Computed properties of Mg4SnZnSe6 (P2/m)

This crystal was built from Mg4SnZnO6 (P2/m; itself made from Mg2ZnO3 by substitution) by replacing O by Se.

Method
We optimised the atoms and lattice with plane-wave PBEsol in VASP, keeping the symmetry. For comparison we relaxed it with the machine-learned potential SevenNet-l3i5.

Computing times, on virtual CPUs of a shared server
Method | k-points | One run
PBEsol (VASP) | 4×7×3 | 4.4 min on 1 CPU
r2SCAN (VASP) | 4×7×3 | 10 min on 2 CPUs
SevenNet-l3i5 | n/a | 1.1 s on 1 CPU
One run is the wall time to compute the 12-atom cell from scratch, at fixed geometry with those k-points, plus any analysis of its bands, orbitals and charges, which differs between methods.

Structure
The crystal is monoclinic (P2/m). Its primitive cell in extended XYZ format, in Å:
12
Lattice="6.7518 0 0.0099 0 3.898 0 0.015 0 9.5993" pbc="T T T"
Se 1 1.949 1.62
Se 2.152 0 7.876
Se 0.007 0 4.8
Se 4.615 0 1.733
Se 5.767 1.949 7.99
Se 3.383 1.949 4.805
Mg 1.137 1.949 6.315
Mg 2.251 0 3.196
Mg 4.516 0 6.413
Mg 5.63 1.949 3.295
Zn 0 0 0
Sn 3.376 1.949 0.005

Mg has 6 Se at 2.70 to 2.80 Å; Zn has 6 Se at 2.72 to 2.74 Å; Sn has 6 Se at 2.87 to 2.88 Å.

Stability
At 0 K, SevenNet-l3i5 finds it unstable, with imaginary vibration at the zone centre (down to 37i cm⁻¹).

Properties
Formation energy (eV/atom): PBEsol gives −0.941, SevenNet-l3i5 gives −0.901
Volume per atom (Å³): PBEsol gives 21.05, SevenNet-l3i5 gives 21.86
Bulk modulus (GPa): SevenNet-l3i5 gives 58

It has no band gap in PBEsol.